Relaxed structures: Hf2Zr3TaN6

Biaxial strain was applied to Hf2Zr3TaN6 in the (0001) plane. Positive strain is tensile. The atoms and the rest of the lattice relaxed, so that the only stress is the imposed one.

Hf2Zr3TaN6 (P3m1), relaxed in AM05 (SIESTA):
{"group": "P3m1", "cell": {"a": 3.111, "c": 16.356}, "sites": [["Hf", "1a", 0, 0, 0.9167], ["Hf", "1c", "2/3", "1/3", 0.0826], ["N", "1b", "1/3", "2/3", 0.1642], ["N", "1b", "1/3", "2/3", 0.3333], ["N", "1b", "1/3", "2/3", 0.505], ["N", "1b", "1/3", "2/3", 0.663], ["N", "1b", "1/3", "2/3", 0.8349], ["N", "1b", "1/3", "2/3", 0.9995], ["Ta", "1a", 0, 0, 0.5838], ["Zr", "1a", 0, 0, 0.2495], ["Zr", "1c", "2/3", "1/3", 0.416], ["Zr", "1c", "2/3", "1/3", 0.7516]]}

Hf2Zr3TaN6 (P3m1), -1.5% biaxial strain in the (0001) plane, relaxed in r2SCAN (VASP):
{"group": "P3m1", "cell": {"a": 3.08, "c": 16.589}, "sites": [["Hf", "1a", 0, 0, 0.9171], ["Hf", "1c", "2/3", "1/3", 0.0823], ["N", "1b", "1/3", "2/3", 0.1633], ["N", "1b", "1/3", "2/3", 0.3326], ["N", "1b", "1/3", "2/3", 0.5047], ["N", "1b", "1/3", "2/3", 0.6635], ["N", "1b", "1/3", "2/3", 0.8363], ["N", "1b", "1/3", "2/3", 0.9996], ["Ta", "1a", 0, 0, 0.584], ["Zr", "1a", 0, 0, 0.2489], ["Zr", "1c", "2/3", "1/3", 0.4157], ["Zr", "1c", "2/3", "1/3", 0.7521]]}

Hf2Zr3TaN6 (P3m1), -1.5% biaxial strain in the (0001) plane, relaxed in PBE (VASP):
{"group": "P3m1", "cell": {"a": 3.091, "c": 16.63}, "sites": [["Hf", "1a", 0, 0, 0.9169], ["Hf", "1c", "2/3", "1/3", 0.0825], ["N", "1b", "1/3", "2/3", 0.1639], ["N", "1b", "1/3", "2/3", 0.333], ["N", "1b", "1/3", "2/3", 0.5048], ["N", "1b", "1/3", "2/3", 0.6632], ["N", "1b", "1/3", "2/3", 0.8355], ["N", "1b", "1/3", "2/3", 0.9996], ["Ta", "1a", 0, 0, 0.5838], ["Zr", "1a", 0, 0, 0.2492], ["Zr", "1c", "2/3", "1/3", 0.4158], ["Zr", "1c", "2/3", "1/3", 0.7518]]}

Hf2Zr3TaN6 (P3m1), -1.5% biaxial strain in the (0001) plane, relaxed in AM05 (SIESTA):
{"group": "P3m1", "cell": {"a": 3.065, "c": 16.493}, "sites": [["Hf", "1a", 0, 0, 0.9168], ["Hf", "1c", "2/3", "1/3", 0.0825], ["N", "1b", "1/3", "2/3", 0.164], ["N", "1b", "1/3", "2/3", 0.3332], ["N", "1b", "1/3", "2/3", 0.5051], ["N", "1b", "1/3", "2/3", 0.663], ["N", "1b", "1/3", "2/3", 0.8352], ["N", "1b", "1/3", "2/3", 0.9995], ["Ta", "1a", 0, 0, 0.5839], ["Zr", "1a", 0, 0, 0.2493], ["Zr", "1c", "2/3", "1/3", 0.416], ["Zr", "1c", "2/3", "1/3", 0.7516]]}

Hf2Zr3TaN6 (P3m1), -3% biaxial strain in the (0001) plane, relaxed in r2SCAN (VASP):
{"group": "P3m1", "cell": {"a": 3.033, "c": 16.725}, "sites": [["Hf", "1a", 0, 0, 0.9172], ["Hf", "1c", "2/3", "1/3", 0.0822], ["N", "1b", "1/3", "2/3", 0.1631], ["N", "1b", "1/3", "2/3", 0.3326], ["N", "1b", "1/3", "2/3", 0.5048], ["N", "1b", "1/3", "2/3", 0.6635], ["N", "1b", "1/3", "2/3", 0.8364], ["N", "1b", "1/3", "2/3", 0.9996], ["Ta", "1a", 0, 0, 0.584], ["Zr", "1a", 0, 0, 0.2488], ["Zr", "1c", "2/3", "1/3", 0.4158], ["Zr", "1c", "2/3", "1/3", 0.7521]]}

Hf2Zr3TaN6 (P3m1), -3% biaxial strain in the (0001) plane, relaxed in PBE (VASP):
{"group": "P3m1", "cell": {"a": 3.044, "c": 16.765}, "sites": [["Hf", "1a", 0, 0, 0.917], ["Hf", "1c", "2/3", "1/3", 0.0825], ["N", "1b", "1/3", "2/3", 0.1637], ["N", "1b", "1/3", "2/3", 0.333], ["N", "1b", "1/3", "2/3", 0.5048], ["N", "1b", "1/3", "2/3", 0.6632], ["N", "1b", "1/3", "2/3", 0.8356], ["N", "1b", "1/3", "2/3", 0.9996], ["Ta", "1a", 0, 0, 0.5839], ["Zr", "1a", 0, 0, 0.2492], ["Zr", "1c", "2/3", "1/3", 0.4159], ["Zr", "1c", "2/3", "1/3", 0.7517]]}

Hf2Zr3TaN6 (P3m1), -3% biaxial strain in the (0001) plane, relaxed in AM05 (SIESTA):
{"group": "P3m1", "cell": {"a": 3.018, "c": 16.63}, "sites": [["Hf", "1a", 0, 0, 0.9168], ["Hf", "1c", "2/3", "1/3", 0.0825], ["N", "1b", "1/3", "2/3", 0.1638], ["N", "1b", "1/3", "2/3", 0.3332], ["N", "1b", "1/3", "2/3", 0.5051], ["N", "1b", "1/3", "2/3", 0.663], ["N", "1b", "1/3", "2/3", 0.8354], ["N", "1b", "1/3", "2/3", 0.9995], ["Ta", "1a", 0, 0, 0.5839], ["Zr", "1a", 0, 0, 0.2492], ["Zr", "1c", "2/3", "1/3", 0.4161], ["Zr", "1c", "2/3", "1/3", 0.7515]]}

Hf2Zr3TaN6 (P3m1), -4.5% biaxial strain in the (0001) plane, relaxed in r2SCAN (VASP):
{"group": "P3m1", "cell": {"a": 2.986, "c": 16.868}, "sites": [["Hf", "1a", 0, 0, 0.9172], ["Hf", "1c", "2/3", "1/3", 0.0821], ["N", "1b", "1/3", "2/3", 0.163], ["N", "1b", "1/3", "2/3", 0.3327], ["N", "1b", "1/3", "2/3", 0.5048], ["N", "1b", "1/3", "2/3", 0.6634], ["N", "1b", "1/3", "2/3", 0.8365], ["N", "1b", "1/3", "2/3", 0.9996], ["Ta", "1a", 0, 0, 0.584], ["Zr", "1a", 0, 0, 0.2489], ["Zr", "1c", "2/3", "1/3", 0.416], ["Zr", "1c", "2/3", "1/3", 0.7519]]}

Hf2Zr3TaN6 (P3m1), -4.5% biaxial strain in the (0001) plane, relaxed in PBE (VASP):
{"group": "P3m1", "cell": {"a": 2.997, "c": 16.912}, "sites": [["Hf", "1a", 0, 0, 0.9169], ["Hf", "1c", "2/3", "1/3", 0.0824], ["N", "1b", "1/3", "2/3", 0.1636], ["N", "1b", "1/3", "2/3", 0.3331], ["N", "1b", "1/3", "2/3", 0.5048], ["N", "1b", "1/3", "2/3", 0.6631], ["N", "1b", "1/3", "2/3", 0.8357], ["N", "1b", "1/3", "2/3", 0.9996], ["Ta", "1a", 0, 0, 0.5839], ["Zr", "1a", 0, 0, 0.2492], ["Zr", "1c", "2/3", "1/3", 0.4161], ["Zr", "1c", "2/3", "1/3", 0.7515]]}

Hf2Zr3TaN6 (P3m1), -4.5% biaxial strain in the (0001) plane, relaxed in AM05 (SIESTA):
{"group": "P3m1", "cell": {"a": 2.971, "c": 16.776}, "sites": [["Hf", "1a", 0, 0, 0.9168], ["Hf", "1c", "2/3", "1/3", 0.0823], ["N", "1b", "1/3", "2/3", 0.1637], ["N", "1b", "1/3", "2/3", 0.3333], ["N", "1b", "1/3", "2/3", 0.5052], ["N", "1b", "1/3", "2/3", 0.6628], ["N", "1b", "1/3", "2/3", 0.8353], ["N", "1b", "1/3", "2/3", 0.9996], ["Ta", "1a", 0, 0, 0.5839], ["Zr", "1a", 0, 0, 0.2493], ["Zr", "1c", "2/3", "1/3", 0.4164], ["Zr", "1c", "2/3", "1/3", 0.7513]]}

Hf2Zr3TaN6 (P3m1), -4.5% biaxial strain in the (0001) plane, other dimensions held, relaxed in r2SCAN (VASP):
{"group": "P3m1", "cell": {"a": 2.986, "c": 16.452}, "sites": [["Hf", "1a", 0, 0, 0.9172], ["Hf", "1c", "2/3", "1/3", 0.0822], ["N", "1b", "1/3", "2/3", 0.1633], ["N", "1b", "1/3", "2/3", 0.3327], ["N", "1b", "1/3", "2/3", 0.5045], ["N", "1b", "1/3", "2/3", 0.6638], ["N", "1b", "1/3", "2/3", 0.8361], ["N", "1b", "1/3", "2/3", 0.9996], ["Ta", "1a", 0, 0, 0.584], ["Zr", "1a", 0, 0, 0.2488], ["Zr", "1c", "2/3", "1/3", 0.4159], ["Zr", "1c", "2/3", "1/3", 0.752]]}

Hf2Zr3TaN6 (P3m1), -4.5% biaxial strain in the (0001) plane, other dimensions held, relaxed in PBE (VASP):
{"group": "P3m1", "cell": {"a": 2.997, "c": 16.49}, "sites": [["Hf", "1a", 0, 0, 0.917], ["Hf", "1c", "2/3", "1/3", 0.0824], ["N", "1b", "1/3", "2/3", 0.1639], ["N", "1b", "1/3", "2/3", 0.333], ["N", "1b", "1/3", "2/3", 0.5045], ["N", "1b", "1/3", "2/3", 0.6635], ["N", "1b", "1/3", "2/3", 0.8354], ["N", "1b", "1/3", "2/3", 0.9996], ["Ta", "1a", 0, 0, 0.5839], ["Zr", "1a", 0, 0, 0.2492], ["Zr", "1c", "2/3", "1/3", 0.416], ["Zr", "1c", "2/3", "1/3", 0.7516]]}

Hf2Zr3TaN6 (P3m1), -4.5% biaxial strain in the (0001) plane, other dimensions held, relaxed in AM05 (SIESTA):
{"group": "P3m1", "cell": {"a": 2.971, "c": 16.356}, "sites": [["Hf", "1a", 0, 0, 0.9169], ["Hf", "1c", "2/3", "1/3", 0.0824], ["N", "1b", "1/3", "2/3", 0.164], ["N", "1b", "1/3", "2/3", 0.3332], ["N", "1b", "1/3", "2/3", 0.5048], ["N", "1b", "1/3", "2/3", 0.6632], ["N", "1b", "1/3", "2/3", 0.8351], ["N", "1b", "1/3", "2/3", 0.9996], ["Ta", "1a", 0, 0, 0.5839], ["Zr", "1a", 0, 0, 0.2492], ["Zr", "1c", "2/3", "1/3", 0.4162], ["Zr", "1c", "2/3", "1/3", 0.7514]]}
